Orthorhombic Gd3MoC7 from first principles

The starting structure is that of Dy3WB7 (Cmcm), with Dy replaced by Gd, B replaced by C, and W replaced by Mo.

Method
VASP relaxed the atoms and the lattice in PBE+U, with PBE PAW potentials (C, Mo_pv, Gd), a 520 eV cutoff, Gaussian smearing of 0.1 eV, U = 6 eV on Gd f and 7×7×3 k-points along the computed cell's own vectors. The spins are collinear and spin–orbit coupling is left out, so no moment has an orbital part. An atom's moment is the part within a sphere round it, so the atoms' moments needn't add up to the cell's. In a test, a search of spin orders like the one below ended with antiparallel spins for three in four known antiferromagnets, and with parallel ones for seven in eight ferromagnets.

Computing times, on virtual CPUs of a shared Intel Xeon server
Method | k-points | Work | Runs | Total CPU time
PBE+U (VASP) | 7×7×3 | 1 cell of 22 atoms, relaxed | 5 | 22 h
A total includes any relaxation, mostly from another method's geometry, and further runs for band edges, spin states, other properties or references, whose cells and meshes can differ.

A machine-learned potential finds that the relaxed structure, once disturbed, distorts and gains about 16 meV per atom or more. The atoms moved far, or the cell changed much in shape, as it relaxed. So its bonds may not be those of the starting structure. The PBE+U formation energy is against the pure elements, each relaxed by the same method, and has no fitted corrections. In a test on known compounds, such values lay typically 0.05 eV per atom from measured enthalpies, and over 0.18 in one case of ten.

Structure
The crystal is orthorhombic (Cmcm). Its 22-atom cell in POSCAR format:
Gd3MoC7
1.0
-3.7941 0 0
-1.897 9.0576 0
0 0 -8.0405
C Mo Gd
14 2 6
Direct
0.6708 0.6584 0.0622
0.3292 0.3416 0.9378
0.6708 0.6584 0.4378
0.3292 0.3416 0.5622
0.5999 0.8002 0.3466
0.4001 0.1998 0.6534
0.5999 0.8002 0.1534
0.4001 0.1998 0.8466
0.5155 0.969 0.4063
0.4845 0.031 0.5937
0.5155 0.969 0.0937
0.4845 0.031 0.9063
0.4652 0.0697 0.25
0.5348 0.9303 0.75
0.0347 0.9306 0.25
0.9653 0.0694 0.75
0.892 0.216 0.0598
0.108 0.784 0.9402
0.892 0.216 0.4402
0.108 0.784 0.5598
0.2368 0.5263 0.25
0.7632 0.4737 0.75

Spin moments in μB, in the same order of atoms:
PBE+U: −0.06 −0.06 −0.06 −0.06 0.00 0.00 0.00 0.00 0.00 0.00 0.00 0.00 −0.02 −0.02 −0.06 −0.06 6.95 6.95 6.95 6.95 6.99 6.99

Results
Net spin moment of the 22-atom cell: PBE+U gives 43.92 μB
Formation energy: PBE+U gives 0.336 eV/atom
Volume: PBE+U gives 12.56 Å³ per atom

In PBE+U the state given has parallel spins, and no gap or one of under 0.1 eV. Its spins started with sizes of 7 μB on Gd. The crystal was first relaxed from a start with parallel spins, and two other patterns of signs were then tried at that geometry. The first state is the one given. The nearest other had antiparallel spins that don't cancel, with a net moment of 29.88 μB for this cell, and lay 24 meV per atom of Gd above it. An order that wasn't tried may lie lower. The relaxation kept the symmetry of the atoms and their starting spins. Any distortions of under 0.02 Å were then averaged out.

As the formation energy is positive, the crystal is unstable against its elements in this method.